Orthorhombic Eu3Pt4Al4 from first principles

The starting structure is that of Ba3Pt4Al4 (Cmcm), with Ba replaced by Eu.

Method
VASP relaxed the atoms and the lattice in PBE+U, with PBE PAW potentials (Al, Eu, Pt), a 520 eV cutoff, Gaussian smearing of 0.1 eV, U = 6 eV on Eu f and 4×4×3 k-points along the computed cell's own vectors. The spins are collinear and spin–orbit coupling is left out, so no moment has an orbital part. An atom's moment is the part within a sphere round it, so the atoms' moments needn't add up to the cell's. In a test, a search of spin orders like the one below ended with antiparallel spins for three in four known antiferromagnets, and with parallel ones for seven in eight ferromagnets.

Computing times, on virtual CPUs of a shared Intel Xeon server
Method | k-points | Work | Runs | Total CPU time
PBE+U (VASP) | 4×4×3 | 1 cell of 22 atoms, relaxed | 6 | 47 h
A total includes any relaxation, mostly from another method's geometry, and further runs for band edges, spin states, other properties or references, whose cells and meshes can differ.

The PBE+U formation energy is against the pure elements, each relaxed by the same method, and has no fitted corrections. In a test on known compounds, such values lay typically 0.05 eV per atom from measured enthalpies, and over 0.18 in one case of ten. It doesn't show whether the crystal is stable against other compounds.

Results
Net spin moment of the 22-atom cell: PBE+U gives 43.13 μB
Formation energy: PBE+U gives −0.914 eV/atom
Volume: PBE+U gives 22.25 Å³ per atom

In PBE+U the state given has parallel spins, and no gap or one of under 0.1 eV. Its spins started with sizes of 7 μB on Eu. The crystal was first relaxed from a start with parallel spins, and two other patterns of signs were then tried at that geometry. The first state is the one given. The nearest other had antiparallel spins that don't cancel, with a net moment of 28.79 μB for this cell, and lay 3 meV per atom of Eu above it. So small a difference leaves the true order open. The relaxation kept the symmetry of the atoms and their starting spins. Any distortions of under 0.02 Å were then averaged out.

Structure
The crystal is orthorhombic (Cmcm). Its 22-atom cell in JSON:
{"lattice_angstrom": [[5.4985, -3.9341, 0.0], [5.4985, 3.9341, 0.0], [0.0, 0.0, 11.3133]], "species": ["Al", "Al", "Al", "Al", "Al", "Al", "Al", "Al", "Eu", "Eu", "Eu", "Eu", "Eu", "Eu", "Pt", "Pt", "Pt", "Pt", "Pt", "Pt", "Pt", "Pt"], "fractional": [[0.1734, 0.5562, 0.25], [0.5562, 0.1734, 0.75], [0.8266, 0.4438, 0.75], [0.4438, 0.8266, 0.25], [0.5709, 0.4291, 0.3823], [0.4291, 0.5709, 0.6177], [0.5709, 0.4291, 0.1177], [0.4291, 0.5709, 0.8823], [0.2199, 0.2199, 0.5], [0.2199, 0.2199, 0.0], [0.7801, 0.7801, 0.5], [0.7801, 0.7801, 0.0], [0.9362, 0.0638, 0.25], [0.0638, 0.9362, 0.75], [0.8038, 0.5603, 0.25], [0.5603, 0.8038, 0.75], [0.1962, 0.4397, 0.75], [0.4397, 0.1962, 0.25], [0.7443, 0.2557, 0.9335], [0.2557, 0.7443, 0.0665], [0.7443, 0.2557, 0.5665], [0.2557, 0.7443, 0.4335]]}

Spin moments in μB, in the same order of atoms:
PBE+U: 0.00 0.00 0.00 0.00 0.00 0.00 0.00 0.00 6.74 6.74 6.74 6.74 6.74 6.74 0.00 0.00 0.00 0.00 −0.01 −0.01 −0.01 −0.01